Relaxed structures: MgCl2

Biaxial strain was applied to MgCl2 in the (0001) plane. Positive strain is tensile. The atoms and the rest of the lattice relaxed, so that the only stress is the imposed one.

MgCl2 (R-3m), +1% biaxial strain in the (0001) plane, relaxed in PBE+D3(BJ) (VASP):
{"group": "R-3m", "cell": {"a": 3.653, "c": 17.46}, "sites": [["Cl", "6c", 0, 0, 0.2553], ["Mg", "3a", 0, 0, 0]]}

MgCl2 (R-3m), +2% biaxial strain in the (0001) plane, relaxed in PBE+D3(BJ) (VASP):
{"group": "R-3m", "cell": {"a": 3.689, "c": 17.343}, "sites": [["Cl", "6c", 0, 0, 0.2556], ["Mg", "3a", 0, 0, 0]]}

MgCl2 (R-3m), +3% biaxial strain in the (0001) plane, relaxed in PBE+D3(BJ) (VASP):
{"group": "R-3m", "cell": {"a": 3.726, "c": 17.224}, "sites": [["Cl", "6c", 0, 0, 0.2558], ["Mg", "3a", 0, 0, 0]]}

MgCl2 (R-3m), +3% biaxial strain in the (0001) plane, other dimensions held, relaxed in PBE+D3(BJ) (VASP):
{"group": "R-3m", "cell": {"a": 3.726, "c": 17.572}, "sites": [["Cl", "6c", 0, 0, 0.2571], ["Mg", "3a", 0, 0, 0]]}
